Relaxed structures: MgZnGe2O6

A uniaxial stress strained MgZnGe2O6 along [11-20]. Positive strain is tensile. The atoms and the rest of the lattice relaxed, so that the only stress is the imposed one.

MgZnGe2O6 (R3), -0.8% uniaxial strain along [11-20], relaxed in PBEsol (GPAW):
10
Lattice="-0.0017 2.8753 4.6169 -2.4707 -1.4473 4.6238 2.4672 -1.4473 4.622" pbc="T T T"
Ge -0.001 0.002 2.164
Zn 0.004 -0.014 5.094
O 0.849 -1.654 5.838
O -1.834 0.065 5.838
O 0.976 1.559 5.833
O -0.965 -1.548 7.984
O 1.793 -0.083 7.976
O -0.835 1.606 7.979
Mg -0.007 -0.008 8.888
Ge -0.006 -0.02 11.72

MgZnGe2O6 (R3), -1.6% uniaxial strain along [11-20], relaxed in PBEsol (GPAW):
10
Lattice="-0.0036 2.8776 4.621 -2.4528 -1.4589 4.6354 2.4453 -1.4588 4.6315" pbc="T T T"
Ge -0.002 0.003 2.169
Zn 0.008 -0.03 5.098
O 0.962 1.555 5.84
O 0.837 -1.672 5.85
O -1.82 0.054 5.851
O -0.958 -1.564 8.003
O 1.772 -0.092 7.986
O -0.829 1.603 7.993
Mg -0.014 -0.016 8.907
Ge -0.013 -0.043 11.74

MgZnGe2O6 (R3), -2.4% uniaxial strain along [11-20], other dimensions held, relaxed in PBEsol (GPAW):
10
Lattice="0 2.8739 4.6117 -2.4291 -1.4369 4.6117 2.4291 -1.4369 4.6117" pbc="T T T"
Ge 0 0.01 2.158
Zn 0.014 -0.011 5.065
O 0.835 -1.642 5.819
O -1.8 0.075 5.824
O 0.957 1.563 5.823
O -0.941 -1.529 7.971
O 1.761 -0.074 7.964
O -0.814 1.61 7.972
Mg -0.009 0.008 8.882
Ge -0.003 -0.009 11.698
